Relaxed structures: TiMoTe4

Shear strain was applied to TiMoTe4 between [1-100] and [11-20]. The strain is the decrease of the right angle between them, in hundredths of a radian. Only the atoms relaxed in the strained cells.

TiMoTe4 (P-6m2), +0.75% shear strain between [1-100] and [11-20], relaxed in rev-vdW-DF2 (VASP):
{"group": "Pm", "cell": {"a": 3.612, "b": 13.751, "c": 3.623, "beta": 119.68}, "sites": [["Mo", "1b", 0.3335, 0.5, 0.6666], ["Te", "2c", 0.0002, 0.3705, 0.0009], ["Te", "2c", 0.3332, 0.1315, 0.6652], ["Ti", "1a", 0.9998, 0, 0.0012]]}

TiMoTe4 (P-6m2), +1.5% shear strain between [1-100] and [11-20], relaxed in rev-vdW-DF2 (VASP):
{"group": "Pm", "cell": {"a": 3.6, "b": 13.751, "c": 3.623, "beta": 119.35}, "sites": [["Mo", "1b", 0.3331, 0.5, 0.6665], ["Te", "2c", 0.3336, 0.1315, 0.6638], ["Te", "2c", 0.9997, 0.3705, 0.0018], ["Ti", "1a", 0.0002, 0, 0.0023]]}

TiMoTe4 (P-6m2), +2.25% shear strain between [1-100] and [11-20], relaxed in rev-vdW-DF2 (VASP):
{"group": "Pm", "cell": {"a": 3.588, "b": 13.751, "c": 3.624, "beta": 119.03}, "sites": [["Mo", "1b", 0.3326, 0.5, 0.6658], ["Te", "2c", 0.3341, 0.1315, 0.663], ["Te", "2c", 0.9992, 0.3705, 0.0021], ["Ti", "1a", 0.0006, 0, 0.0041]]}
